Relaxed structures: TiZrN2

In TiZrN2, one N atom in 14 was replaced by O, F or P. All runs used one cell of 28 atoms, in which the atoms and the lattice relaxed.

O substituting for N in TiZrN2 (R-3m), 1 in 14, relaxed in PBE (VASP):
{"group": "R3", "cell": {"a": 8.304, "c": 15.356}, "sites": [["N", "3a", 0, 0, 0.8161], ["N", "9b", 0.0479, 0.2361, 0.4813], ["N", "9b", 0.0501, 0.2404, 0.994], ["N", "9b", 0.1426, 0.7163, 0.3264], ["N", "9b", 0.1438, 0.7159, 0.8161], ["O", "3a", 0, 0, 0.3252], ["Ti", "3a", 0, 0, 0.0706], ["Ti", "9b", 0.0464, 0.2376, 0.7382], ["Ti", "9b", 0.1311, 0.7154, 0.0763], ["Zr", "3a", 0, 0, 0.5713], ["Zr", "9b", 0.0461, 0.2417, 0.2347], ["Zr", "9b", 0.1435, 0.7154, 0.5719]]}

F substituting for N in TiZrN2 (R-3m), 1 in 14, relaxed in PBE (VASP):
{"group": "R3", "cell": {"a": 8.33, "c": 15.439}, "sites": [["F", "3a", 0, 0, 0.3265], ["N", "3a", 0, 0, 0.8165], ["N", "9b", 0.0486, 0.2348, 0.48], ["N", "9b", 0.0518, 0.2423, 0.9945], ["N", "9b", 0.1416, 0.7172, 0.326], ["N", "9b", 0.1461, 0.7185, 0.8168], ["Ti", "3a", 0, 0, 0.0701], ["Ti", "9b", 0.0439, 0.2351, 0.7373], ["Ti", "9b", 0.1195, 0.7151, 0.079], ["Zr", "3a", 0, 0, 0.5714], ["Zr", "9b", 0.0462, 0.2496, 0.2319], ["Zr", "9b", 0.1432, 0.7144, 0.573]]}

P substituting for N in TiZrN2 (R-3m), 1 in 14, relaxed in PBE (VASP):
{"group": "R3", "cell": {"a": 8.432, "c": 15.463}, "sites": [["N", "3a", 0, 0, 0.8165], ["N", "9b", 0.0455, 0.2352, 0.9932], ["N", "9b", 0.0545, 0.241, 0.4831], ["N", "9b", 0.1433, 0.7098, 0.3252], ["N", "9b", 0.1488, 0.7213, 0.8175], ["P", "3a", 0, 0, 0.3338], ["Ti", "3a", 0, 0, 0.0713], ["Ti", "9b", 0.0439, 0.2349, 0.7381], ["Ti", "9b", 0.1156, 0.7134, 0.0741], ["Zr", "3a", 0, 0, 0.5702], ["Zr", "9b", 0.0479, 0.2475, 0.2328], ["Zr", "9b", 0.143, 0.712, 0.5721]]}
